Relaxed structures from a DFT study of 3C-SiC (F-43m) with Ga on 1.56% of the C sites (7.6×10²⁰ cm⁻³); periodic array of neutral dopants, at the undoped r2SCAN lattice

They can include metastable forms, forms that only their symmetry keeps from distorting, and reference structures, such as a clean host or a free molecule. Many lattices were held, and may come from another functional.

A doped cell (63 C, 1 Ga and 64 Si atoms, net moment 1 μB), relaxed in r2SCAN on the undoped crystal's lattice:
128
Lattice="0 8.7134 8.7134 8.7134 0 8.7134 8.7134 8.7134 0" pbc="T T T"
Si 4.357 4.356 0.002
C 1.092 1.143 1.143
C 3.269 3.269 1.091
C 5.444 5.444 1.091
C 7.57 7.621 1.143
Si 4.357 2.179 2.179
Si 2.18 4.356 2.179
Si 6.535 4.356 2.179
Si 4.357 6.533 2.179
Si 8.712 6.534 2.186
Si 10.893 8.715 2.186
C 3.269 1.091 3.269
C 1.093 3.268 3.268
C 5.446 3.268 3.268
C 3.269 5.444 3.266
C 7.623 5.444 3.269
C 5.446 7.62 3.268
C 9.803 7.624 3.267
C 7.621 9.806 3.272
Si 4.357 0.002 4.356
Si 2.18 2.179 4.356
Si 6.535 2.179 4.356
Si 4.357 4.356 4.356
Si 8.712 4.356 4.356
Si 6.535 6.533 4.356
Si 8.712 8.714 4.357
Si 6.535 10.892 4.356
C 5.444 1.091 5.444
C 3.269 3.266 5.444
C 7.623 3.269 5.444
C 1.092 5.392 5.392
C 5.448 5.444 5.444
C 9.803 5.445 5.445
C 3.321 7.621 5.392
C 7.624 7.625 5.445
C 11.981 7.624 5.445
C 5.45 9.806 5.442
C 9.802 9.803 5.445
C 7.621 11.977 5.442
Si 4.357 2.179 6.533
Si 8.712 2.186 6.534
Si 6.535 4.356 6.533
Si 4.364 6.534 6.534
Si 8.713 6.534 6.534
Si 6.535 8.714 6.534
Si 10.892 8.714 6.534
Si 15.241 8.715 6.534
Si 8.712 10.892 6.534
Si 10.893 13.063 6.534
C 7.57 1.143 7.621
C 5.446 3.268 7.62
C 9.803 3.267 7.624
C 3.321 5.392 7.621
C 7.624 5.445 7.625
C 11.981 5.445 7.624
Ga 1.089 7.624 7.624
C 5.446 7.624 7.624
C 9.803 7.624 7.624
C 14.159 7.624 7.624
C 7.624 9.803 7.624
C 11.981 9.803 7.625
C 3.321 9.856 7.627
C 5.446 11.981 7.628
C 9.803 11.981 7.624
C 7.57 14.106 7.627
Si 10.893 2.186 8.715
Si 8.712 4.357 8.714
Si 6.535 6.534 8.714
Si 10.892 6.534 8.714
Si 15.241 6.534 8.715
Si 4.364 8.715 8.715
Si 8.713 8.714 8.714
Si 13.07 8.714 8.714
Si 6.535 10.892 8.715
Si 10.893 10.892 8.714
Si 15.223 10.917 8.715
Si 13.095 13.045 8.715
Si 8.712 13.063 8.715
Si 17.268 8.872 8.872
Si 11.05 15.09 8.872
C 7.621 3.272 9.806
C 5.45 5.442 9.806
C 9.802 5.445 9.803
C 7.624 7.624 9.803
C 11.981 7.625 9.803
C 5.448 9.804 9.804
C 9.803 9.803 9.803
C 14.155 9.806 9.806
C 7.623 11.979 9.804
C 11.984 11.977 9.806
C 3.321 7.627 9.856
C 9.799 14.106 9.856
Si 6.535 4.356 10.892
Si 8.712 6.534 10.892
Si 6.535 8.715 10.892
Si 10.893 8.714 10.892
Si 15.223 8.715 10.917
Si 8.712 10.892 10.892
Si 13.07 10.892 10.892
Si 17.425 10.917 10.917
Si 10.893 13.045 10.917
Si 13.095 15.247 10.917
C 7.621 5.442 11.977
C 5.446 7.628 11.981
C 9.803 7.624 11.981
C 7.623 9.804 11.979
C 11.984 9.806 11.977
C 9.798 11.981 11.981
C 14.159 11.981 11.981
C 11.984 14.156 11.985
Si 13.095 8.715 13.045
Si 10.893 10.917 13.045
Si 17.425 13.045 13.045
Si 15.223 15.247 13.045
Si 10.893 6.534 13.063
Si 8.712 8.715 13.063
Si 13.07 13.07 13.07
Si 10.893 15.247 13.07
C 7.57 7.627 14.106
C 9.799 9.856 14.106
C 11.984 11.985 14.156
C 14.155 14.156 14.156
Si 11.05 8.872 15.09
Si 17.268 15.09 15.09
Si 13.095 10.917 15.247
Si 15.223 13.045 15.247
Si 10.893 13.07 15.247
Si 13.07 15.247 15.247
